Relaxed structures: Co3ZnGa2

In Co3ZnGa2, one Co atom in 12 (next to 8 Ga) was replaced by Al or Fe. All runs used one cell of 24 atoms, in which the atoms and the lattice relaxed.

Co3ZnGa2 (P4/mmm), relaxed in PBEsol:
{"group": "P4/mmm", "cell": {"a": 2.836, "c": 8.492}, "sites": [["Co", "1a", 0, 0, 0], ["Co", "2g", 0, 0, 0.3295], ["Ga", "2h", 0.5, 0.5, 0.1694], ["Zn", "1d", 0.5, 0.5, 0.5]]}

Al substituting for Co (next to 8 Ga) in Co3ZnGa2 (P4/mmm), 1 in 12, spin-polarized, relaxed in PBEsol:
{"group": "I4/mmm", "cell": {"a": 5.771, "c": 16.87}, "sites": [["Al", "2a", 0, 0, 0], ["Co", "2b", 0, 0, 0.5], ["Co", "4c", 0, 0.5, 0], ["Co", "4e", 0, 0, 0.1571], ["Co", "4e", 0, 0, 0.3296], ["Co", "8g", 0, 0.5, 0.1654], ["Ga", "16m", 0.2388, 0.2388, 0.4119], ["Zn", "8f", 0.25, 0.25, 0.25]]}

Fe substituting for Co (next to 8 Ga) in Co3ZnGa2 (P4/mmm), 1 in 12, relaxed in PBEsol:
{"group": "I4/mmm", "cell": {"a": 5.673, "c": 16.984}, "sites": [["Co", "2b", 0, 0, 0.5], ["Co", "4c", 0, 0.5, 0], ["Co", "4e", 0, 0, 0.1656], ["Co", "4e", 0, 0, 0.3358], ["Co", "8g", 0, 0.5, 0.165], ["Fe", "2a", 0, 0, 0], ["Ga", "16m", 0.2491, 0.2491, 0.0843], ["Zn", "8f", 0.25, 0.25, 0.25]]}
